Computed properties of BaSr2Ga2Si2 (Immm)

The starting structure is a calculated one, made by putting other elements into a structure from the Materials Project or the Crystallography Open Database and relaxing it with the learned potential PET-OMat.

How was it computed?
Structure relaxed by r2SCAN in our DFT code. Relaxed separately: PBEsol (our DFT code) and the machine-learned potential PET-OMat-S.

Computing times, on virtual CPUs of a shared AMD EPYC server
Method | k-points | One run
r2SCAN (our DFT code) | 9×9×9 | 2.2 min on 1 CPU
r2SCAN (VASP) | 9×9×9 | not given
PBEsol (our DFT code) | 9×9×9 | 82 s on 1 CPU
r2SCAN+SOC (our DFT code) | 9×9×9 | 2 min on 2 CPUs
HSE06 (our DFT code) | 9×9×9 | 49 s on 16 CPUs
HSE12s (our DFT code) | 9×9×9 | 42 s on 16 CPUs
PET-OMat-S | n/a | under 1 s on 1 CPU
One run is the wall time to compute the 7-atom cell from scratch, at fixed geometry with those k-points, plus any analysis of its bands, orbitals and charges, which differs between methods.

The density of states is a broadened average over interpolated bands, and can be 20% or more from the value at the Fermi level itself.

Where are the atoms?
{"space_group": "Immm (No. 71)", "abc_angstrom": [4.208, 4.946, 19.002], "angles": [90, 90, 90], "sites": [["Si", "4j", 0, 0.5, 0.139], ["Ga", "4i", 0, 0, 0.4336], ["Sr", "4j", 0.5, 0, 0.1841], ["Ba", "2a", 0, 0, 0]]}

What is known of its stability?
At 0 K, PBEsol finds no imaginary vibration at the zone centre.

What does the calculation predict?
Property | r2SCAN | PBEsol | PET-OMat-S
Formation energy (eV/atom) | −0.573 | −0.512 | −0.459
Volume per atom (Å³) | 28.25 | 27.29 | 28.58
Bulk modulus (GPa) | n/a | 46 | 39
Density of states at E_F (states/eV per atom) | 0.29 | 0.40 | n/a
Shear modulus (GPa) | n/a | 33 | 28
Debye temperature from elasticity (K) | n/a | 300 | 277
Highest phonon at Γ (cm⁻¹) | n/a | 290 | 265

It has no band gap in r2SCAN. It has none in HSE06 or HSE12s either.